Relaxed structures: VZr

One point defect at a time was put into VZr: Zr-on-V antisite; Zr vacancy. The perfect cell has 32 atoms. Its lattice was held, and the atoms relaxed.

VZr (Pm-3m), spin-polarized, relaxed in PBEsol (Quantum ESPRESSO):
{"group": "Pm-3m", "cell": {"a": 3.309}, "sites": [["V", "1b", 0.5, 0.5, 0.5], ["Zr", "1a", 0, 0, 0]]}

A neutral Zr-on-V antisite in VZr (Pm-3m), 32-atom cell, spin-polarized, relaxed in PBEsol (Quantum ESPRESSO):
{"group": "Fm-3m", "cell": {"a": 13.237}, "sites": [["V", "4a", 0, 0, 0], ["V", "8c", 0.25, 0.25, 0.25], ["V", "24d", 0, 0.25, 0.25], ["V", "24e", 0, 0, 0.2515], ["Zr", "4b", 0, 0, 0.5], ["Zr", "32f", 0.1245, 0.1245, 0.1245], ["Zr", "32f", 0.1285, 0.1285, 0.3715]]}

A neutral Zr vacancy in VZr (Pm-3m), 32-atom cell, spin-polarized, relaxed in PBEsol (Quantum ESPRESSO):
{"group": "F-43m", "cell": {"a": 13.237}, "sites": [["V", "16e", 0.1246, 0.1246, 0.3754], ["V", "16e", 0.1247, 0.1247, 0.6247], ["V", "16e", 0.1268, 0.1268, 0.1268], ["V", "16e", 0.1269, 0.1269, 0.8731], ["Zr", "4b", 0, 0, 0.5], ["Zr", "4c", 0.25, 0.25, 0.25], ["Zr", "4d", 0.25, 0.25, 0.75], ["Zr", "24f", 0, 0, 0.247], ["Zr", "24g", 0, 0.25, 0.25]]}
